Crystal record: Cd4SSe2Te (Pmm2)

This crystal was modelled from Zn4SSe2Te (Pmm2; itself made from ZnSe by substitution) by replacing Zn by Cd.

How was it computed?
The geometry is from PBEsol (VASP, 450 eV cutoff) under symmetry constraints. Single-point runs followed with the hybrid PBE0@PBE (GPAW). Values from the machine-learned potential PET-OMAD-S+D3(BJ) follow a separate relaxation.

Computing times, on virtual CPUs of a shared server
Method | k-points | One run
PBEsol (VASP) | 6×6×2 | not given
mBJ (VASP) | 6×6×2 | not given
PBE0@PBE (GPAW) | 3×3×1 | 58 s on 2 CPUs
PET-OMAD-S+D3(BJ) | n/a | under 1 s on 1 CPU
One run is the wall time to compute the 8-atom cell from scratch, at fixed geometry with those k-points, plus any analysis of its bands, orbitals and charges, which differs between methods.

Spin-orbit coupling is left out of the properties listed below, though the crystal holds Te. The formation energy's elemental references include the S8 molecule.

Where are the atoms?
The crystal is orthorhombic (Pmm2). Its primitive cell in JSON:
{"lattice_angstrom": [[4.3428, 0.0, 0.0], [0.0, 4.344, 0.0], [0.0, 0.0, 12.1848]], "species": ["S", "Cd", "Cd", "Cd", "Cd", "Se", "Se", "Te"], "fractional": [[0.5, 0.0, 0.6152], [0.0, 0.0, 0.0105], [0.5, 0.5, 0.2583], [0.0, 0.0, 0.5044], [0.5, 0.5, 0.7267], [0.5, 0.0, 0.1346], [0.0, 0.5, 0.3814], [0.0, 0.5, 0.8688]]}

What does the calculation predict?
Property | PBEsol | PBE0@PBE | PET-OMAD-S+D3(BJ)
Band gap (eV) | 0.41 | 2.03 | n/a
Formation energy (eV/atom) | −0.511 | n/a | −0.459
Volume per atom (Å³) | 28.73 | n/a | 27.73
Bulk modulus (GPa) | n/a | n/a | 55

In PBEsol the gap is direct; the valence edge is mainly Te p and Se p.

What is known of its stability?
At 0 K, PET-OMAD-S+D3(BJ) finds no imaginary vibration in a supercell of 32 atoms.